LiLaTa2O6 (P4/mmm)

This crystal was modelled from KLaTa2O6 (P4/mmm; itself made from BaTiO3 by substitution) by replacing K by Li.

How was it computed?
VASP relaxed the cell in PBEsol, with PBE PAW potentials (Li_sv, O, La, Ta_pv), a 520 eV cutoff, Gaussian smearing of 0.1 eV. A copy was also relaxed with the machine-learned potential SevenNet-l3i5.

Computing times, on virtual CPUs of a shared server
Method | k-points | One run
PBEsol (VASP) | 7×7×4 | 3.8 min on 1 CPU
r2SCAN (VASP) | 7×7×4 | 4.4 min on 2 CPUs
SevenNet-l3i5 | n/a | 1 s on 1 CPU
One run is the wall time to compute the 10-atom cell from scratch, at fixed geometry with those k-points, plus any analysis of its bands, orbitals and charges, which differs between methods.

A machine-learned potential finds that this structure, once disturbed, distorts and gains at least 56 meV per atom. The density of states is a broadened average over interpolated bands, and can be 20% or more from the value at the Fermi level itself.

Where are the atoms?
The crystal is tetragonal (P4/mmm). Its primitive cell in extended XYZ format, in Å:
10
Lattice="3.9958 -0.0002 0 -0.0002 3.9958 0 0 0 7.959" pbc="T T T"
O 0 0 0
O 1.998 0 5.866
O 0 1.998 5.866
O 0 0 3.979
O 1.998 0 2.093
O 0 1.998 2.093
Li 1.998 1.998 0
La 1.998 1.998 3.979
Ta 0 0 5.995
Ta 0 0 1.963

What is known of its stability?
At 0 K, SevenNet-l3i5 finds it unstable, with imaginary vibration at the zone centre (down to 191i cm⁻¹).

What does the calculation predict?
Method | Formation energy (eV/atom) | Volume per atom (Å³) | Bulk modulus (GPa) | Density of states at E_F (states/eV per atom)
PBEsol | −2.810 | 12.71 | n/a | 0.27
SevenNet-l3i5 | −2.711 | 13.15 | 188 | n/a

It has no band gap in PBEsol, and the states at the Fermi level are mainly Ta d and La f.